Relaxed structures: TaWSe3Te

One point defect at a time was put into TaWSe3Te: Se-on-Te antisite; W vacancy. The perfect cell has 24 atoms. Its lattice was held, and the atoms relaxed.

A neutral Se-on-Te antisite in TaWSe3Te (Imm2), 24-atom cell, relaxed in r2SCAN+rVV10:
24
Lattice="-3.4336 0 5.9399 -3.4336 0 -5.9399 -1.7168 -13.4183 2.9699" pbc="T T T"
Ta -3.451 -0.018 -4.006
W -3.406 -6.672 -1.98
Se -3.428 -1.651 -1.977
Se -5.151 -8.255 -1.008
Te -5.151 -4.812 -1.015
Ta -5.145 -0.018 -0.918
Ta -1.722 -0.014 -0.9
W -1.717 -6.67 0.941
Se -5.148 -11.799 0.992
W -5.151 -6.67 0.973
Se -5.151 -1.706 1.023
Se -1.715 -1.73 1.017
Ta -3.416 -0.018 1.928
Te -6.873 -8.529 1.962
Te -3.429 -8.528 1.961
Se -6.869 -5.083 1.969
Se -3.433 -5.083 1.969
Se -6.868 -11.743 3.992
Se -3.432 -11.723 3.991
W -3.462 -6.672 3.96
Se -3.438 -1.646 3.965
Se -5.151 -8.308 4.94
Se -5.151 -5.029 4.926
Se -5.152 -11.805 6.934

A neutral Se-on-Te antisite in TaWSe3Te (Imm2), 24-atom cell, relaxed in rVV10:
24
Lattice="-3.4835 0 6.0242 -3.4835 0 -6.0242 -1.7418 -13.4572 3.0121" pbc="T T T"
Ta -3.495 -0.019 -4.029
W -3.454 -6.691 -1.998
Se -3.478 -1.705 -2.006
Se -5.225 -8.306 -1.012
Te -5.226 -4.798 -1.02
Ta -5.224 -0.019 -0.984
Ta -1.743 -0.015 -0.971
Se -5.225 -11.786 1.005
W -5.225 -6.688 0.997
W -1.741 -6.687 0.965
Se -5.226 -1.719 1.019
Se -1.742 -1.736 1.012
Te -6.972 -8.581 2
Te -3.478 -8.58 1.999
Se -6.968 -5.068 2.008
Se -3.482 -5.068 2.007
Ta -3.473 -0.019 1.994
Se -6.968 -11.771 4.03
Se -3.484 -11.758 4.029
W -3.512 -6.691 4.026
Se -3.489 -1.704 4.019
Se -5.225 -8.36 5.021
Se -5.225 -5.014 5.007
Se -5.227 -11.789 7.029

A neutral W vacancy in TaWSe3Te (Imm2), 24-atom cell, relaxed in r2SCAN+rVV10:
23
Lattice="-3.4336 0 5.9399 -3.4336 0 -5.9399 -1.7168 -13.4183 2.9699" pbc="T T T"
Ta -3.439 -0.027 -4.018
W -3.342 -6.714 -2.023
Se -3.435 -1.608 -1.943
Te -5.157 -4.87 -1.077
Se -5.159 -8.223 -1.034
Ta -5.197 -0.001 -0.892
Ta -1.661 -0.01 -0.889
Se -5.143 -11.835 1.005
W -5.154 -6.653 0.994
Se -5.131 -1.71 1.041
Se -1.726 -1.719 1.035
Se -3.355 -5.262 1.828
Se -6.933 -5.245 1.841
Ta -3.418 -0.012 1.989
Te -6.634 -8.706 2.087
Te -3.684 -8.71 2.088
W -3.542 -6.711 3.912
Se -6.856 -11.738 4.022
Se -3.435 -11.731 4.015
Se -3.422 -1.658 3.98
Te -5.161 -4.594 4.518
Se -5.159 -7.982 5.246
Se -5.149 -11.761 6.95

A neutral W vacancy in TaWSe3Te (Imm2), 24-atom cell, relaxed in rVV10:
23
Lattice="-3.4835 0 6.0242 -3.4835 0 -6.0242 -1.7418 -13.4572 3.0121" pbc="T T T"
Ta -3.483 -0.029 -4.078
W -3.394 -6.738 -2.047
Se -3.487 -1.636 -1.974
Te -5.231 -4.858 -1.089
Se -5.233 -8.279 -1.038
Ta -1.687 -0.006 -0.912
Se -5.218 -11.844 1.01
W -5.23 -6.669 1.012
Se -5.205 -1.744 1.049
Se -1.751 -1.745 1.046
Se -3.399 -5.252 1.859
Se -7.041 -5.235 1.873
Ta -3.474 -0.007 2.013
Ta -7.012 -13.453 2.105
Te -3.71 -8.754 2.112
Te -6.761 -8.748 2.107
W -3.588 -6.734 3.974
Se -3.47 -1.682 4.032
Se -6.958 -11.739 4.075
Se -3.483 -11.741 4.069
Te -5.235 -4.595 4.621
Se -5.232 -8.052 5.314
Se -5.223 -11.765 7.044
